Orthorhombic Ga2BiSbO8 from first principles

The starting structure is a calculated one from the Alexandria database (agm004901457).

Our DFT code relaxed the cell in r2SCAN, with our DFT code's soft PAW datasets, plane waves to 500 eV, Gaussian smearing of 0.02 eV. That geometry also served for the hybrid HSE06 (our DFT code). A copy was also relaxed with PBEsol (our DFT code).

Computing times, on virtual CPUs of a shared AMD EPYC server
Method | k-points | One run
r2SCAN (our DFT code) | 5×5×4 | 40 s on 1 CPU
r2SCAN (VASP) | 5×5×4 | not given
PBEsol (our DFT code) | 5×5×4 | 22 s on 1 CPU
r2SCAN+D3(BJ) (VASP) | 5×5×4 | not given
HSE06 (our DFT code) | 4×4×3 | 67 s on 1 CPU
HSEsol (VASP) | 3×3×2 | not given
HSE06 (VASP) | 3×3×2 | not given
One run is the wall time to compute the 12-atom cell from scratch, at fixed geometry with those k-points, plus any analysis of its bands, orbitals and charges, which differs between methods. Semilocal runs correct the energies, forces and stresses of HSE06 (our DFT code) for a coarse k-mesh, and a single run's time leaves them out.

Spin-orbit coupling is left out of the properties listed below, though the crystal holds Bi and Sb. The HSE06 k-mesh is coarse, which can put its gap about 0.1 eV off.

The crystal is orthorhombic (Cmmm). Its primitive cell in extended XYZ format, in Å:
12
Lattice="3.2314 -3.317 0 3.2314 3.317 0 0 0 6.2879" pbc="T T T"
O 2.049 0 0
O 4.414 0 0
O 1.971 0 3.144
O 4.492 0 3.144
O 3.231 -1.991 1.65
O 3.231 1.991 4.638
O 3.231 1.991 1.65
O 3.231 -1.991 4.638
Ga 3.231 0 1.617
Ga 3.231 0 4.67
Sb 0 0 3.144
Bi 0 0 0

Ga has 6 O at 1.98 to 2.00 Å; Bi has 6 O at 2.05 to 2.12 Å; Sb has 6 O at 1.97 to 2.00 Å.

Property | r2SCAN | HSE06 | PBEsol
Band gap (eV) | 0.58 | 1.64 | 0.00
Formation energy (eV/atom) | −1.569 | n/a | −1.461
Volume per atom (Å³) | 11.23 | n/a | 11.34
Bulk modulus (GPa) | n/a | n/a | 180
Harmonic-mean electron mass (m_e) | 0.174 | 0.201 | n/a
Harmonic-mean hole mass (m_e) | 1.40 | 1.37 | n/a

In r2SCAN the gap is direct; the valence edge is mainly O p; the conduction edge is mainly Bi s, O p and O s.

At 0 K, PBEsol finds no imaginary vibration at the zone centre.